Crystal record: TiCoGeSi3 (C2)

This crystal was modelled from TiVGeSi3 (C2; itself made from TiSi2 by substitution) by replacing V by Co.

We optimised the atoms and lattice with plane-wave PBE in VASP, keeping the symmetry. For comparison we relaxed it with the machine-learned potential SevenNet-l3i5.

Computing times, on virtual CPUs of a shared server
Method | k-points | One run
PBE (VASP) | 11×11×9 | 2.3 min on 4 CPUs
SevenNet-l3i5 | n/a | under 1 s on 1 CPU
One run is the wall time to compute the 6-atom cell from scratch, at fixed geometry with those k-points, plus any analysis of its bands, orbitals and charges, which differs between methods.

A machine-learned potential finds that this structure, once disturbed, distorts and gains at least 12 meV per atom. The density of states is a broadened average over interpolated bands, and can be 20% or more from the value at the Fermi level itself. The properties listed below are for a state with no moment on Co.

{"space_group": "C2 (No. 5)", "abc_angstrom": [4.684, 8.059, 4.922], "angles": [90, 118.38, 90], "sites": [["Si", "2a", 0, 0.1638, 0], ["Si", "2a", 0, 0.8226, 0], ["Si", "2b", 0, 0.5836, 0.5], ["Ti", "2b", 0, 0.2518, 0.5], ["Co", "2a", 0, 0.5091, 0], ["Ge", "2b", 0, 0.919, 0.5]]}

Property | Method and value
Formation energy (eV/atom) | PBE gives −0.180, SevenNet-l3i5 gives −0.245
Volume per atom (Å³) | PBE gives 13.62, SevenNet-l3i5 gives 13.58
Bulk modulus (GPa) | SevenNet-l3i5 gives 144
Density of states at E_F (states/eV per atom) | PBE gives 0.67

It has no band gap in PBE.

At 0 K, SevenNet-l3i5 finds it unstable, with imaginary vibration in a supercell of 48 atoms (down to 59i cm⁻¹).